Relaxed structures: Ti2AgCu

In Ti2AgCu, every Ti atom was replaced by Zr, Hf or Ta. Each began in the structure of Ti2AgCu, and the atoms and the lattice relaxed within its symmetry.

Ti2AgCu (P4mm), relaxed in r2SCAN (our DFT code):
{"group": "P4mm", "cell": {"a": 3.177, "c": 6.13}, "sites": [["Ag", "1b", 0.5, 0.5, 0.7309], ["Cu", "1a", 0, 0, 0.4888], ["Ti", "1a", 0, 0, 0.9957], ["Ti", "1b", 0.5, 0.5, 0.2666]]}

Ti2AgCu (P4mm), relaxed in LAK (VASP):
{"group": "P4mm", "cell": {"a": 3.209, "c": 6.347}, "sites": [["Ag", "1b", 0.5, 0.5, 0.7306], ["Cu", "1a", 0, 0, 0.4873], ["Ti", "1a", 0, 0, 0], ["Ti", "1b", 0.5, 0.5, 0.2642]]}

Ti2AgCu (P4mm), relaxed in TM (VASP):
{"group": "P4mm", "cell": {"a": 3.165, "c": 6.117}, "sites": [["Ag", "1b", 0.5, 0.5, 0.7298], ["Cu", "1a", 0, 0, 0.4898], ["Ti", "1a", 0, 0, 0.995], ["Ti", "1b", 0.5, 0.5, 0.2674]]}

Zr2AgCu (P4mm), relaxed in PBEsol (our DFT code):
{"group": "P4mm", "cell": {"a": 3.347, "c": 6.474}, "sites": [["Ag", "1b", 0.5, 0.5, 0.7196], ["Cu", "1a", 0, 0, 0.5071], ["Zr", "1a", 0, 0, 0.9765], ["Zr", "1b", 0.5, 0.5, 0.2789]]}

Zr2AgCu (P4mm), relaxed in LAK (VASP):
{"group": "P4mm", "cell": {"a": 3.447, "c": 6.685}, "sites": [["Ag", "1b", 0.5, 0.5, 0.7199], ["Cu", "1a", 0, 0, 0.5049], ["Zr", "1a", 0, 0, 0.98], ["Zr", "1b", 0.5, 0.5, 0.2773]]}

Hf2AgCu (P4mm), relaxed in LAK (VASP):
{"group": "P4mm", "cell": {"a": 3.387, "c": 6.613}, "sites": [["Ag", "1b", 0.5, 0.5, 0.7216], ["Cu", "1a", 0, 0, 0.5028], ["Hf", "1a", 0, 0, 0.983], ["Hf", "1b", 0.5, 0.5, 0.2748]]}

Hf2AgCu (P4mm), relaxed in TM (VASP):
{"group": "P4mm", "cell": {"a": 3.309, "c": 6.449}, "sites": [["Ag", "1b", 0.5, 0.5, 0.7203], ["Cu", "1a", 0, 0, 0.5051], ["Hf", "1a", 0, 0, 0.98], ["Hf", "1b", 0.5, 0.5, 0.2766]]}

Ta2AgCu (P4mm), unstable to distortion according to a learned potential, relaxed in PBEsol (our DFT code):
{"group": "P4mm", "cell": {"a": 3.306, "c": 5.874}, "sites": [["Ag", "1b", 0.5, 0.5, 0.7258], ["Cu", "1a", 0, 0, 0.4969], ["Ta", "1a", 0, 0, 0.0031], ["Ta", "1b", 0.5, 0.5, 0.2564]]}

Ta2AgCu (P4mm), unstable to distortion according to a learned potential, relaxed in LAK (VASP):
{"group": "P4mm", "cell": {"a": 3.369, "c": 6.101}, "sites": [["Ag", "1b", 0.5, 0.5, 0.7254], ["Cu", "1a", 0, 0, 0.4939], ["Ta", "1a", 0, 0, 0.0083], ["Ta", "1b", 0.5, 0.5, 0.2546]]}

Zr2AgCu (P4mm), held on the lattice of Ti2AgCu, relaxed in r2SCAN (our DFT code):
{"group": "P4mm", "cell": {"a": 3.177, "c": 6.13}, "sites": [["Ag", "1b", 0.5, 0.5, 0.7191], ["Cu", "1a", 0, 0, 0.5076], ["Zr", "1a", 0, 0, 0.9785], ["Zr", "1b", 0.5, 0.5, 0.2769]]}

Zr2AgCu (P4mm), held on the lattice of Ti2AgCu, relaxed in PBEsol (our DFT code):
{"group": "P4mm", "cell": {"a": 3.154, "c": 6.076}, "sites": [["Ag", "1b", 0.5, 0.5, 0.7199], ["Cu", "1a", 0, 0, 0.5069], ["Zr", "1a", 0, 0, 0.979], ["Zr", "1b", 0.5, 0.5, 0.2764]]}

Zr2AgCu (P4mm), held on the lattice of Ti2AgCu, relaxed in LAK (VASP):
{"group": "P4mm", "cell": {"a": 3.208, "c": 6.349}, "sites": [["Ag", "1b", 0.5, 0.5, 0.7174], ["Cu", "1a", 0, 0, 0.509], ["Zr", "1a", 0, 0, 0.9792], ["Zr", "1b", 0.5, 0.5, 0.2765]]}

Zr2AgCu (P4mm), held on the lattice of Ti2AgCu, relaxed in TM (VASP):
{"group": "P4mm", "cell": {"a": 3.163, "c": 6.119}, "sites": [["Ag", "1b", 0.5, 0.5, 0.719], ["Cu", "1a", 0, 0, 0.5074], ["Zr", "1a", 0, 0, 0.9787], ["Zr", "1b", 0.5, 0.5, 0.277]]}
